Relaxed structures: Pd3Cu

Films of Pd3Cu were cut with (111) or (311) faces. Each has the bulk's composition, and bare surfaces. The in-plane lattice was held at the bulk's, and all atoms relaxed.

Pd3Cu (Pm-3m), relaxed in r2SCAN+rVV10:
{"group": "Pm-3m", "cell": {"a": 3.819}, "sites": [["Cu", "1a", 0, 0, 0], ["Pd", "3c", 0, 0.5, 0.5]]}

The (111) surface of Pd3Cu (Pm-3m), 11.0 Å film, relaxed in r2SCAN:
20
Lattice="5.4261 0 0 -2.7131 4.6992 0 0 0 21.7968" pbc="T T F"
Pd 0 1.58 6.475
Pd -1.345 3.909 6.475
Pd 1.345 3.909 6.475
Cu 2.713 1.566 6.55
Pd 1.352 0.781 8.697
Pd 4.074 0.781 8.697
Cu 0 3.133 8.678
Pd 2.713 3.138 8.697
Cu 0 0 10.898
Pd 2.713 0 10.898
Pd -1.357 2.35 10.898
Pd 1.357 2.35 10.898
Pd 0 1.561 13.099
Cu 2.713 1.566 13.118
Pd -1.361 3.919 13.099
Pd 1.361 3.919 13.099
Cu 0 3.133 15.247
Pd 1.368 0.79 15.322
Pd 4.058 0.79 15.322
Pd 2.713 3.119 15.322

The (111) surface of Pd3Cu (Pm-3m), 11.0 Å film, relaxed in PBEsol:
20
Lattice="5.3855 0 0 -2.6927 4.664 0 0 0 21.7968" pbc="T T F"
Pd 0 1.567 6.509
Pd -1.336 3.88 6.509
Pd 1.336 3.88 6.509
Cu 2.693 1.555 6.567
Pd 1.343 0.775 8.712
Pd 4.042 0.775 8.712
Cu 0 3.109 8.697
Pd 2.693 3.113 8.712
Cu 0 0 10.898
Pd 2.693 0 10.898
Pd -1.346 2.332 10.898
Pd 1.346 2.332 10.898
Pd 0 1.551 13.085
Cu 2.693 1.555 13.099
Pd -1.35 3.889 13.085
Pd 1.35 3.889 13.085
Cu 0 3.109 15.23
Pd 1.357 0.783 15.288
Pd 4.028 0.783 15.288
Pd 2.693 3.097 15.288

The (311) surface of Pd3Cu (Pm-3m), 11.5 Å film, relaxed in r2SCAN:
40
Lattice="5.4261 0 0 -2.7131 8.9982 0 0 0 23.3364" pbc="T T F"
Pd 2.713 6.454 6.508
Pd 1.347 2.105 6.585
Pd 4.079 2.105 6.585
Cu 0 6.608 6.665
Pd 0 4.183 7.52
Cu 2.713 4.108 7.637
Pd -1.362 8.613 7.563
Pd 1.362 8.613 7.563
Cu 0 1.64 8.801
Pd 2.713 1.606 8.819
Pd -1.366 6.147 8.817
Pd 1.366 6.147 8.817
Pd 1.347 3.679 9.913
Pd 4.079 3.679 9.913
Cu 0 8.181 9.91
Pd 2.713 8.203 9.921
Pd 1.355 1.231 11.111
Pd 4.071 1.231 11.111
Pd 0 5.715 11.108
Cu 2.713 5.719 11.103
Cu 0 3.28 12.233
Pd 2.713 3.283 12.228
Pd -1.358 7.767 12.225
Pd 1.358 7.767 12.225
Pd 0 0.795 13.415
Cu 2.713 0.817 13.426
Pd -1.366 5.32 13.423
Pd 1.366 5.32 13.423
Pd 1.347 2.851 14.519
Pd 4.079 2.851 14.519
Pd 0 7.392 14.518
Cu 2.713 7.358 14.536
Cu 0 4.89 15.7
Pd 1.351 0.385 15.774
Pd 4.075 0.385 15.774
Pd 2.713 4.815 15.816
Cu 2.713 2.39 16.671
Pd 0 2.544 16.828
Pd -1.366 6.894 16.752
Pd 1.366 6.894 16.752

The (311) surface of Pd3Cu (Pm-3m), 11.5 Å film, relaxed in PBEsol:
40
Lattice="5.3855 0 0 -2.6927 8.9308 0 0 0 23.3364" pbc="T T F"
Pd 1.34 2.085 6.621
Pd 4.046 2.085 6.621
Pd 2.693 6.419 6.556
Cu 0 6.553 6.692
Pd 0 4.141 7.559
Pd -1.351 8.547 7.596
Pd 1.351 8.547 7.596
Cu 2.693 4.076 7.662
Cu 0 1.624 8.822
Pd 2.693 1.593 8.838
Pd -1.355 6.097 8.837
Pd 1.355 6.097 8.837
Pd 1.338 3.648 9.927
Pd 4.047 3.648 9.927
Cu 0 8.118 9.926
Pd 2.693 8.139 9.934
Pd 1.345 1.221 11.115
Pd 4.041 1.221 11.115
Pd 0 5.671 11.112
Cu 2.693 5.676 11.107
Cu 0 3.255 12.23
Pd 2.693 3.26 12.225
Pd -1.348 7.71 12.221
Pd 1.348 7.71 12.221
Pd 0 0.792 13.403
Cu 2.693 0.812 13.411
Pd -1.354 5.283 13.409
Pd 1.354 5.283 13.409
Pd 1.338 2.834 14.499
Pd 4.047 2.834 14.499
Pd 0 7.338 14.499
Cu 2.693 7.307 14.515
Pd 1.342 0.384 15.741
Pd 4.044 0.384 15.741
Cu 0 4.854 15.675
Pd 2.693 4.79 15.777
Cu 2.693 2.378 16.645
Pd -1.353 6.846 16.716
Pd 1.353 6.846 16.716
Pd 0 2.512 16.78

The (311) surface of Pd3Cu (Pm-3m), 11.5 Å film, relaxed in r2SCAN+rVV10:
40
Lattice="5.4011 0 0 -2.7005 8.9566 0 0 0 23.3364" pbc="T T F"
Pd 2.701 6.413 6.522
Pd 1.342 2.088 6.596
Pd 4.059 2.088 6.596
Cu 0 6.57 6.673
Pd 0 4.158 7.535
Pd -1.356 8.568 7.578
Pd 1.356 8.568 7.578
Cu 2.701 4.083 7.652
Cu 0 1.631 8.81
Pd 2.701 1.597 8.828
Pd -1.359 6.117 8.828
Pd 1.359 6.117 8.828
Pd 1.341 3.661 9.92
Pd 4.06 3.661 9.92
Cu 0 8.143 9.918
Pd 2.701 8.165 9.928
Pd 1.348 1.225 11.113
Pd 4.053 1.225 11.113
Pd 0 5.688 11.111
Cu 2.701 5.692 11.105
Cu 0 3.264 12.231
Pd 2.701 3.269 12.226
Pd -1.352 7.732 12.223
Pd 1.352 7.732 12.223
Pd 0 0.792 13.409
Cu 2.701 0.814 13.418
Pd -1.359 5.296 13.416
Pd 1.359 5.296 13.416
Pd 1.341 2.839 14.509
Pd 4.06 2.839 14.509
Cu 2.701 7.325 14.526
Pd 0 7.36 14.508
Cu 0 4.873 15.684
Pd 1.345 0.389 15.759
Pd 4.056 0.389 15.759
Pd 2.701 4.798 15.801
Cu 2.701 2.386 16.664
Pd -1.359 6.869 16.74
Pd 1.359 6.869 16.74
Pd 0 2.544 16.814
